Computed properties of PbSn2ZnSe4 (Pmm2)

This crystal was derived from PbSn2ZnS4 (Pmm2; itself made from PbS by substitution) by replacing S by Se.

The geometry is from r2SCAN (VASP, 450 eV cutoff) under symmetry constraints. Values from PBEsol (GPAW) and the machine-learned potential SevenNet-0 follow a separate relaxation.

Computing times, on virtual CPUs of a shared Intel Xeon server
Method | k-points | One run
r2SCAN (VASP) | 9×6×4 | not given
r2SCAN (GPAW) | 9×6×4 | 6 min on 8 CPUs
PBEsol (GPAW) | 9×6×4 | 4.1 min on 2 CPUs
MS0 (VASP) | 9×6×4 | not given
HSE06 (VASP) | 5×4×3 | not given
SevenNet-0 | n/a | under 1 s on 1 CPU
One run is the wall time to compute the 8-atom cell from scratch, at fixed geometry with those k-points, plus any analysis of its bands, orbitals and charges, which differs between methods.

A machine-learned potential finds that this structure, once disturbed, distorts and gains at least 34 meV per atom.

The crystal is orthorhombic (Pmm2). Its primitive cell in POSCAR format:
PbSn2ZnSe4
1.0
4.1287 0 0
0 5.9667 0
0 0 8.7232
Se Zn Sn Pb
4 1 2 1
Direct
0 0.5 0.5032
0 0.5 0.0612
0.5 0 0.2641
0.5 0 0.7492
0.5 0.5 0.2112
0 0 0.4892
0.5 0.5 0.7225
0 0 0.9995

Zn has 6 Se at 2.44 to 3.28 Å; Pb has 6 Se at 3.00 to 3.10 Å.

At 0 K, SevenNet-0 finds it unstable, with imaginary vibration at the zone centre (down to 106i cm⁻¹).

Formation energy (eV/atom): r2SCAN gives −0.460, PBEsol gives −0.401, SevenNet-0 gives −0.447
Volume per atom (Å³): r2SCAN gives 26.86, PBEsol gives 25.29, SevenNet-0 gives 26.95

It has no band gap in r2SCAN.